Computed properties of AlLaPtAu (R3m)

This crystal was built from MgLaPtAu (R3m) by replacing Mg by Al.

We optimised the atoms and lattice with plane-wave r2SCAN in our DFT code, keeping the symmetry. For comparison we relaxed it with PBEsol (our DFT code).

Computing times, on virtual CPUs of a shared AMD EPYC server
Method | k-points | One run
r2SCAN (our DFT code) | 10×10×10 | 60 s on 1 CPU
PBEsol (our DFT code) | 10×10×10 | 33 s on 1 CPU
revTPSS (VASP) | 10×10×10 | not given
HSE06 (our DFT code) | 8×8×8 | 67 s on 4 CPUs
HSE12s (our DFT code) | 8×8×8 | 63 s on 4 CPUs
One run is the wall time to compute the 4-atom cell from scratch, at fixed geometry with those k-points, plus any analysis of its bands, orbitals and charges, which differs between methods.

The plasma energy is the unscreened one, from the bands' slopes on the Fermi surface, which was sampled on a fine grid of its own, and not on the k-mesh. It is not the plasmon's energy, which is shifted by transitions between bands. Among metals that have been measured, Drude fits to optical data mostly come within 10% of such values for simple and noble metals. They are up to about 40% lower for transition metals and their compounds, and lower still for strongly correlated ones. The mean over directions is a root mean square, and can be far from the value in any one direction: here the values in the basal plane and along c differ by a factor of up to 1.6. Spin-orbit coupling can matter with Au and Pt: in tests on metals with 5d elements, it lowered the plasma energy by 5% typically and 17% at most. The resistivity is only the part that phonons cause in a perfect, ordered crystal, by the Boltzmann equation with harmonic phonons and no thermal expansion. In tests, half of 74 compounds measured 1.1 to 2 times r2SCAN's value, or 1.2 to 2.1 times PBEsol's, in part from their defects. A quarter measured more, carbides often several times as much, and a few about a third less than was computed. Spin-orbit coupling is left out, and can matter with Au or Pt: in tests with Ta, W, Re, Ir and Pt, leaving it out put the resistivity 4 to 36% low. The mean over directions is the inverse of the mean conductivity, and is near a polycrystal's value.

The crystal is trigonal, R3m (No. 160, hexagonal axes), with a = 4.375 Å, c = 15.782 Å. Its sites are Al 3a (0, 0, 0.4883); La 3a (0, 0, 0.0022); Pt 3a (0, 0, 0.7897); Au 3a (0, 0, 0.2096).

At 0 K, r2SCAN finds no imaginary vibration in a supercell of 256 atoms.

Property | Method and value
Formation energy (eV/atom) | r2SCAN gives −0.993, PBEsol gives −0.892
Volume per atom (Å³) | r2SCAN gives 21.80, PBEsol gives 21.16
Resistivity from phonons at 300 K (mean over directions), in μΩ cm | r2SCAN gives 21.1, PBEsol gives 18.3
Drude plasma energy (mean over directions), in eV | r2SCAN gives 5.15, PBEsol gives 5.14

It has no band gap in r2SCAN. It has none in HSE06 or HSE12s either.